Relaxed structures: Ti2TaCu6

In Ti2TaCu6, every Ta atom was replaced by Nb, Mo or W. Each began in the structure of Ti2TaCu6, and the atoms and the lattice relaxed within its symmetry.

Ti2TaCu6 (P6/mmm), relaxed in mBEEF (VASP):
{"group": "P6/mmm", "cell": {"a": 7.292, "c": 2.547}, "sites": [["Cu", "6k", 0, 0.3363, 0.5], ["Ta", "1a", 0, 0, 0], ["Ti", "2c", "1/3", "2/3", 0]]}

Ti2TaCu6 (P6/mmm), relaxed in MS2 (GPAW):
{"group": "P6/mmm", "cell": {"a": 7.282, "c": 2.559}, "sites": [["Cu", "6k", 0, 0.3344, 0.5], ["Ta", "1a", 0, 0, 0], ["Ti", "2c", "1/3", "2/3", 0]]}

Ti2NbCu6 (P6/mmm), relaxed in mBEEF (VASP):
{"group": "P6/mmm", "cell": {"a": 7.31, "c": 2.541}, "sites": [["Cu", "6k", 0, 0.3364, 0.5], ["Nb", "1a", 0, 0, 0], ["Ti", "2c", "1/3", "2/3", 0]]}

Ti2NbCu6 (P6/mmm), relaxed in MS2 (GPAW):
{"group": "P6/mmm", "cell": {"a": 7.298, "c": 2.548}, "sites": [["Cu", "6k", 0, 0.3349, 0.5], ["Nb", "1a", 0, 0, 0], ["Ti", "2c", "1/3", "2/3", 0]]}

Ti2MoCu6 (P6/mmm), relaxed in PBEsol (our DFT code):
{"group": "P6/mmm", "cell": {"a": 7.249, "c": 2.501}, "sites": [["Cu", "6k", 0, 0.3329, 0.5], ["Mo", "1a", 0, 0, 0], ["Ti", "2c", "1/3", "2/3", 0]]}

Ti2MoCu6 (P6/mmm), relaxed in mBEEF (VASP):
{"group": "P6/mmm", "cell": {"a": 7.266, "c": 2.511}, "sites": [["Cu", "6k", 0, 0.332, 0.5], ["Mo", "1a", 0, 0, 0], ["Ti", "2c", "1/3", "2/3", 0]]}

Ti2MoCu6 (P6/mmm), relaxed in MS2 (GPAW):
{"group": "P6/mmm", "cell": {"a": 7.258, "c": 2.518}, "sites": [["Cu", "6k", 0, 0.3326, 0.5], ["Mo", "1a", 0, 0, 0], ["Ti", "2c", "1/3", "2/3", 0]]}

Ti2WCu6 (P6/mmm), relaxed in mBEEF (VASP):
{"group": "P6/mmm", "cell": {"a": 7.258, "c": 2.517}, "sites": [["Cu", "6k", 0, 0.3312, 0.5], ["Ti", "2c", "1/3", "2/3", 0], ["W", "1a", 0, 0, 0]]}

Ti2WCu6 (P6/mmm), relaxed in MS2 (GPAW):
{"group": "P6/mmm", "cell": {"a": 7.249, "c": 2.525}, "sites": [["Cu", "6k", 0, 0.3323, 0.5], ["Ti", "2c", "1/3", "2/3", 0], ["W", "1a", 0, 0, 0]]}
